Computed properties of Lu3MoO6 (R-3)

This crystal was built from Y3MoO6 (R-3) by replacing Y by Lu.

Method
Our DFT code relaxed the cell in PBEsol, with our DFT code's soft PAW datasets, plane waves to 420 eV, Gaussian smearing of 0.1 eV. That geometry also served for the hybrid HSE06 (VASP). A copy was also relaxed with the machine-learned potential PET-OMat-S.

Computing times, on virtual CPUs of a shared Intel Xeon server
Method | k-points | One run
PBEsol (our DFT code) | 5×5×5 | 89 s on 8 CPUs
r2SCAN (VASP) | 5×5×5 | not given
mBEEF (VASP) | 5×5×5 | not given
HSE06 (VASP) | 2×2×2 | not given
PET-OMat-S | n/a | under 1 s on 1 CPU
PBEsol+DMFT (w2dynamics) | 6×6×6 | not given
One run is the wall time to compute the 20-atom cell from scratch, at fixed geometry with those k-points, plus any analysis of its bands, orbitals and charges, which differs between methods. DMFT's k-points and times are for primitive cells, which can have fewer atoms, and one run covers its bands and all the iterations of its loop.

Bulk Lu3MoO6 was computed with parallel spins. At its relaxed geometry under PBEsol, one antiparallel start ends within 15 meV per magnetic atom, so the true order is left open. A review of the runs doubts the band gap, spin moment per atom and formation energy from r2SCAN (VASP), as the run may have ended in a false, metastable or unconverged electronic or spin state.

Structure
The crystal is trigonal (R-3). Its primitive cell in POSCAR format:
Lu3MoO6
1.0
4.622 2.6685 3.5708
-4.622 2.6685 3.5708
0 -5.337 3.5708
O Lu Mo
12 6 2
Direct
0.4282 0.5917 0.1901
0.5718 0.4083 0.8099
0.1901 0.4282 0.5917
0.8099 0.5718 0.4083
0.5917 0.1901 0.4282
0.4083 0.8099 0.5718
0.9031 0.0329 0.6887
0.0969 0.9671 0.3113
0.6887 0.9031 0.0329
0.3113 0.0969 0.9671
0.0329 0.6887 0.9031
0.9671 0.3113 0.0969
0.247 0.4301 0.9392
0.753 0.5699 0.0608
0.9392 0.247 0.4301
0.0608 0.753 0.5699
0.4301 0.9392 0.247
0.5699 0.0608 0.753
0 0 0
0.5 0.5 0.5

Properties
Property | PBEsol | HSE06 | PET-OMat-S
Band gap (eV) | 0.94 | 2.87 | n/a
Formation energy (eV/atom) | −3.039 | n/a | n/a
Spin moment per atom (μB) | 0.30 | 0.30 | n/a
Volume per atom (Å³) | 13.21 | n/a | 13.62

In PBEsol the valence edge is mainly Mo d and O p; the conduction edge is mainly Lu s and Mo d. In GPAW, PBEsol converged to another spin state. Dynamical mean-field theory (PBEsol+DMFT in w2dynamics; U = 3.7 eV and J = 0.53 eV on Mo d; a static U of 8 eV on O p; no 4f states) describes the paramagnet at 600 K. Such results depend on U and J, and a gap is typically 0.6 eV off. The paramagnet is an insulator, whose states are 78% Mo d just below the gap and 79% just above. It has a gap of about 1.9 eV and unscreened d moments of up to 2.8 μB.

Stability
At 0 K, PET-OMat-S finds no imaginary vibration at the zone centre.